Relaxed structures: Pb2SeTe

The Se and Te atoms of Pb2SeTe were arranged in different patterns on the sites that they share. All patterns used one cell of 16 atoms with 8 of these sites, and the atoms and the lattice relaxed.

Pb2SeTe (P4/mmm), relaxed in HSE06 (VASP):
{"group": "P4/mmm", "cell": {"a": 4.493, "c": 6.357}, "sites": [["Pb", "1a", 0, 0, 0], ["Pb", "1d", 0.5, 0.5, 0.5], ["Se", "1c", 0.5, 0.5, 0], ["Te", "1b", 0, 0, 0.5]]}

Pb2SeTe (Imma), relaxed in HSE06 (VASP):
{"group": "Imma", "cell": {"a": 8.977, "b": 12.694, "c": 8.979}, "sites": [["Pb", "4e", 0, 0.25, 0.5112], ["Pb", "4e", 0, 0.25, 0.9901], ["Pb", "8g", 0.25, 0.0053, 0.75], ["Se", "4a", 0, 0, 0], ["Se", "4d", 0.25, 0.25, 0.75], ["Te", "4b", 0, 0, 0.5], ["Te", "4c", 0.25, 0.25, 0.25]]}

Pb2SeTe (R-3m), relaxed in HSE06 (VASP):
{"group": "R-3m", "cell": {"a": 4.481, "c": 21.972}, "sites": [["Pb", "6c", 0, 0, 0.2447], ["Se", "3b", 0, 0, 0.5], ["Te", "3a", 0, 0, 0]]}

Pb2SeTe (Fd-3m), relaxed in HSE06 (VASP):
{"group": "Fd-3m", "origin": 2, "cell": {"a": 12.678}, "sites": [["Pb", "32e", 0.0053, 0.0053, 0.2447], ["Se", "16c", 0, 0, 0], ["Te", "16d", 0, 0, 0.5]]}

Pb2SeTe (Fd-3m), relaxed in PBEsol (VASP):
{"group": "Fd-3m", "origin": 2, "cell": {"a": 12.541}, "sites": [["Pb", "32e", 0.0056, 0.0056, 0.2444], ["Se", "16c", 0, 0, 0], ["Te", "16d", 0, 0, 0.5]]}

Pb2SeTe (Fd-3m), relaxed in r2SCAN (VASP):
{"group": "Fd-3m", "origin": 2, "cell": {"a": 12.71}, "sites": [["Pb", "32e", 0.0054, 0.0054, 0.7446], ["Se", "16d", 0, 0, 0.5], ["Te", "16c", 0, 0, 0]]}
